Crystal record: HfW3C2As2 (P3m1)

This crystal was built from HfTa3C2As2 (P3m1) by replacing Ta by W.

Structure relaxed by r2SCAN in our DFT code. Relaxed separately: PBEsol (our DFT code) and the machine-learned potential MACE-MPA-0.

Computing times, on virtual CPUs of a shared AMD EPYC server
Method | k-points | One run
r2SCAN (our DFT code) | 12×12×3 | 65 s on 1 CPU
PBEsol (our DFT code) | 12×12×3 | 33 s on 1 CPU
OFR2 (VASP) | 12×12×3 | not given
r2SCAN+rVV10 (VASP) | 12×12×3 | not given
HSE06 (our DFT code) | 10×10×3 | 55 s on 6 CPUs
HSEsol+SOC (our DFT code) | 10×10×3 | 2.3 min on 16 CPUs
MACE-MPA-0 | n/a | under 1 s on 1 CPU
One run is the wall time to compute the 8-atom cell from scratch, at fixed geometry with those k-points, plus any analysis of its bands, orbitals and charges, which differs between methods.

The formation energy's elemental references include diamond-cubic C. The density of states is a broadened average over interpolated bands, and can be 20% or more from the value at the Fermi level itself.

The crystal is trigonal (P3m1). Its primitive cell in extended XYZ format, in Å:
8
Lattice="3.3289 0 0 -1.6644 2.8829 0 0 0 11.6779" pbc="T T T"
C 1.664 0.961 4.761
C 1.664 0.961 10.452
As 0 0 7.594
As 0 1.922 1.948
Hf 0 0 11.664
W 0 0 3.717
W 0 1.922 5.722
W 0 1.922 9.44

Property | r2SCAN | PBEsol | MACE-MPA-0
Formation energy (eV/atom) | −0.185 | −0.210 | −0.262
Volume per atom (Å³) | 14.01 | 13.73 | 13.59
Bulk modulus (GPa) | n/a | 230 | 227
Density of states at E_F (states/eV per atom) | 0.43 | 0.45 | n/a
Shear modulus (GPa) | n/a | 72 | 97
Debye temperature from elasticity (K) | n/a | 321 | 371
Highest phonon at Γ (cm⁻¹) | n/a | 652 | 440

It has no band gap in r2SCAN, and the states at the Fermi level are mainly W d. It has none in HSE06 or HSEsol+SOC either.

At 0 K, PBEsol finds an imaginary vibration in a supercell of 400 atoms, which may only come from too few k-points, though PBEsol in the program GPAW finds no imaginary vibration at the zone centre.